Relaxed structures: HfAuAl

In HfAuAl, one Al atom in 16 was replaced by Zn or Ga. All runs used one cell of 48 atoms, in which the atoms and the lattice relaxed.

HfAuAl (F-43m), relaxed in rVV10+SOC (our DFT code):
{"group": "F-43m", "cell": {"a": 6.313}, "sites": [["Al", "4b", 0, 0, 0.5], ["Au", "4c", 0.25, 0.25, 0.25], ["Hf", "4a", 0, 0, 0]]}

HfAuAl (F-43m), relaxed in r2SCAN+SOC (our DFT code):
{"group": "F-43m", "cell": {"a": 6.238}, "sites": [["Al", "4b", 0, 0, 0.5], ["Au", "4c", 0.25, 0.25, 0.25], ["Hf", "4a", 0, 0, 0]]}

HfAuAl (F-43m), relaxed in HSE06 (our DFT code):
{"group": "F-43m", "cell": {"a": 6.254}, "sites": [["Al", "4b", 0, 0, 0.5], ["Au", "4c", 0.25, 0.25, 0.25], ["Hf", "4a", 0, 0, 0]]}

Zn substituting for Al in HfAuAl (F-43m), 1 in 16, relaxed in r2SCAN (our DFT code):
{"group": "I-43m", "cell": {"a": 12.501}, "sites": [["Al", "6b", 0, 0, 0.5], ["Al", "24g", 0.0007, 0.2503, 0.7497], ["Au", "8c", 0.1273, 0.1273, 0.8727], ["Au", "24g", 0.1243, 0.1243, 0.3745], ["Hf", "8c", 0.2485, 0.2485, 0.2485], ["Hf", "12d", 0, 0.25, 0.5], ["Hf", "12e", 0, 0, 0.2471], ["Zn", "2a", 0, 0, 0]]}

Zn substituting for Al in HfAuAl (F-43m), 1 in 16, relaxed in PBEsol (VASP):
{"group": "I-43m", "cell": {"a": 12.415}, "sites": [["Al", "6b", 0, 0, 0.5], ["Al", "24g", 0.0006, 0.2503, 0.7497], ["Au", "8c", 0.1272, 0.1272, 0.8728], ["Au", "24g", 0.1244, 0.1244, 0.3745], ["Hf", "8c", 0.2488, 0.2488, 0.2488], ["Hf", "12d", 0, 0.25, 0.5], ["Hf", "12e", 0, 0, 0.2471], ["Zn", "2a", 0, 0, 0]]}

Zn substituting for Al in HfAuAl (F-43m), 1 in 16, relaxed in rVV10+SOC (our DFT code):
{"group": "I-43m", "cell": {"a": 12.628}, "sites": [["Al", "6b", 0, 0, 0.5], ["Al", "24g", 0.0009, 0.2504, 0.7496], ["Au", "8c", 0.1275, 0.1275, 0.8725], ["Au", "24g", 0.1242, 0.1242, 0.3745], ["Hf", "8c", 0.2483, 0.2483, 0.2483], ["Hf", "12d", 0, 0.25, 0.5], ["Hf", "12e", 0, 0, 0.2466], ["Zn", "2a", 0, 0, 0]]}

Zn substituting for Al in HfAuAl (F-43m), 1 in 16, relaxed in r2SCAN+SOC (our DFT code):
{"group": "I-43m", "cell": {"a": 12.477}, "sites": [["Al", "6b", 0, 0, 0.5], ["Al", "24g", 0.001, 0.2503, 0.7497], ["Au", "8c", 0.1274, 0.1274, 0.8726], ["Au", "24g", 0.1242, 0.1242, 0.3745], ["Hf", "8c", 0.2484, 0.2484, 0.2484], ["Hf", "12d", 0, 0.25, 0.5], ["Hf", "12e", 0, 0, 0.2465], ["Zn", "2a", 0, 0, 0]]}

Zn substituting for Al in HfAuAl (F-43m), 1 in 16, relaxed in HSE06 (our DFT code):
{"group": "I-43m", "cell": {"a": 12.512}, "sites": [["Al", "6b", 0, 0, 0.5], ["Al", "24g", 0.0008, 0.2503, 0.7497], ["Au", "8c", 0.1273, 0.1273, 0.8727], ["Au", "24g", 0.1243, 0.1243, 0.3746], ["Hf", "8c", 0.2484, 0.2484, 0.2484], ["Hf", "12d", 0, 0.25, 0.5], ["Hf", "12e", 0, 0, 0.2472], ["Zn", "2a", 0, 0, 0]]}

Ga substituting for Al in HfAuAl (F-43m), 1 in 16, relaxed in r2SCAN (our DFT code):
{"group": "I-43m", "cell": {"a": 12.497}, "sites": [["Al", "6b", 0, 0, 0.5], ["Al", "24g", 0.0002, 0.2502, 0.7498], ["Au", "8c", 0.1264, 0.1264, 0.8736], ["Au", "24g", 0.1246, 0.1246, 0.3748], ["Ga", "2a", 0, 0, 0], ["Hf", "8c", 0.2495, 0.2495, 0.2495], ["Hf", "12d", 0, 0.25, 0.5], ["Hf", "12e", 0, 0, 0.2487]]}

Ga substituting for Al in HfAuAl (F-43m), 1 in 16, relaxed in PBEsol (VASP):
{"group": "I-43m", "cell": {"a": 12.415}, "sites": [["Al", "6b", 0, 0, 0.5], ["Al", "24g", 0.0002, 0.2503, 0.7497], ["Au", "8c", 0.1263, 0.1263, 0.8737], ["Au", "24g", 0.1246, 0.1246, 0.3748], ["Ga", "2a", 0, 0, 0], ["Hf", "8c", 0.2495, 0.2495, 0.2495], ["Hf", "12d", 0, 0.25, 0.5], ["Hf", "12e", 0, 0, 0.2487]]}

Ga substituting for Al in HfAuAl (F-43m), 1 in 16, relaxed in rVV10+SOC (our DFT code):
{"group": "I-43m", "cell": {"a": 12.625}, "sites": [["Al", "6b", 0, 0, 0.5], ["Al", "24g", 0.0003, 0.2503, 0.7497], ["Au", "8c", 0.1267, 0.1267, 0.8733], ["Au", "24g", 0.1246, 0.1246, 0.3748], ["Ga", "2a", 0, 0, 0], ["Hf", "8c", 0.2493, 0.2493, 0.2493], ["Hf", "12d", 0, 0.25, 0.5], ["Hf", "12e", 0, 0, 0.2488]]}

Ga substituting for Al in HfAuAl (F-43m), 1 in 16, relaxed in r2SCAN+SOC (our DFT code):
{"group": "I-43m", "cell": {"a": 12.474}, "sites": [["Al", "6b", 0, 0, 0.5], ["Al", "24g", 0.0002, 0.2502, 0.7498], ["Au", "8c", 0.1264, 0.1264, 0.8736], ["Au", "24g", 0.1246, 0.1246, 0.3748], ["Ga", "2a", 0, 0, 0], ["Hf", "8c", 0.2495, 0.2495, 0.2495], ["Hf", "12d", 0, 0.25, 0.5], ["Hf", "12e", 0, 0, 0.2487]]}

Ga substituting for Al in HfAuAl (F-43m), 1 in 16, relaxed in HSE06 (our DFT code):
{"group": "I-43m", "cell": {"a": 12.505}, "sites": [["Al", "6b", 0, 0, 0.5], ["Al", "24g", 0.0002, 0.2502, 0.7498], ["Au", "8c", 0.1262, 0.1262, 0.8738], ["Au", "24g", 0.1247, 0.1247, 0.3748], ["Ga", "2a", 0, 0, 0], ["Hf", "8c", 0.2496, 0.2496, 0.2496], ["Hf", "12d", 0, 0.25, 0.5], ["Hf", "12e", 0, 0, 0.249]]}
